Trigonal Ta2Mo2CrC5 from first principles

This crystal was modelled from Ti2Mo2CrC5 (R3m; itself made from Ta4WC5 by substitution) by replacing Ti by Ta.

Method
The DFT code relaxed the cell in PBEsol, with the DFT code's soft PAW datasets, plane waves to 420 eV, Gaussian smearing of 0.1 eV. That geometry also served for the hybrid HSE06.

Computing times, on virtual CPUs of a shared AMD EPYC server
Method | k-points | One run
PBEsol | 11×11×11 | 2.4 min on 2 CPUs
r2SCAN | 11×11×11 | 1.9 min on 2 CPUs
HISS | 10×10×10 | 2.2 min on 16 CPUs
HSE06 | 10×10×10 | 1.9 min on 16 CPUs
PBEsol+DMFT (w2dynamics) | 12×12×12 | not given
One run is the wall time to compute the 10-atom cell from scratch, at fixed geometry with those k-points, plus any analysis of its bands, orbitals and charges, which differs between methods. DMFT's k-points and times are for primitive cells, which can have fewer atoms, and one run covers its bands and all the iterations of its loop.

A machine-learned potential finds that this structure, once disturbed, distorts and gains at least 8 meV per atom. The formation energy's elemental references include diamond-cubic C. HSE06 tends to make a metal's bands too wide and its moments too large, so a GGA is often nearer to measurement. Bulk Ta2Mo2CrC5 was computed with parallel spins. At its relaxed geometry under PBEsol, the lower of two antiparallel starts ends within 15 meV per magnetic atom, so the true order is left open.

Structure
The crystal is trigonal (R3m). Its primitive cell in JSON:
{"lattice_angstrom": [[3.0803, 0.0, 0.0], [-1.5401, -2.6676, 0.0], [0.0, 1.7784, -12.3284]], "species": ["C", "C", "C", "C", "C", "Ta", "Ta", "Cr", "Mo", "Mo"], "fractional": [[0.4026, 0.8051, 0.2077], [0.0001, 0.0003, 0.0004], [0.5982, 0.1964, 0.7946], [0.8034, 0.6068, 0.4102], [0.1956, 0.3912, 0.5868], [0.8966, 0.7932, 0.6898], [0.7012, 0.4024, 0.1036], [0.5, 0.0, 0.4999], [0.2995, 0.599, 0.8985], [0.1028, 0.2055, 0.3083]]}

Properties
Property | PBEsol | HSE06
Formation energy (eV/atom) | −0.213 | n/a
Spin moment per atom (μB) | 0.13 | 0.23
Volume per atom (Å³) | 10.13 | n/a

It has no band gap in PBEsol, and the states at the Fermi level are mainly Mo d and Cr d. It has none in HISS or HSE06 either. Dynamical mean-field theory (PBEsol+DMFT in w2dynamics; U = 4.5 eV and J = 0.7 eV on Cr d; U = 3.2 eV and J = 0.53 eV on Mo d) describes the paramagnet at 600 K. Such results depend on U and J. The paramagnet is a metal whose quasiparticles are damped, so its mass enhancement is rough. It has a mass enhancement of 1.7 and unscreened d moments of up to 1.0 μB.

Stability
At 0 K, the machine-learned potential PET-OMat-S finds it unstable, with imaginary vibration in a supercell of 40 atoms (down to 179i cm⁻¹).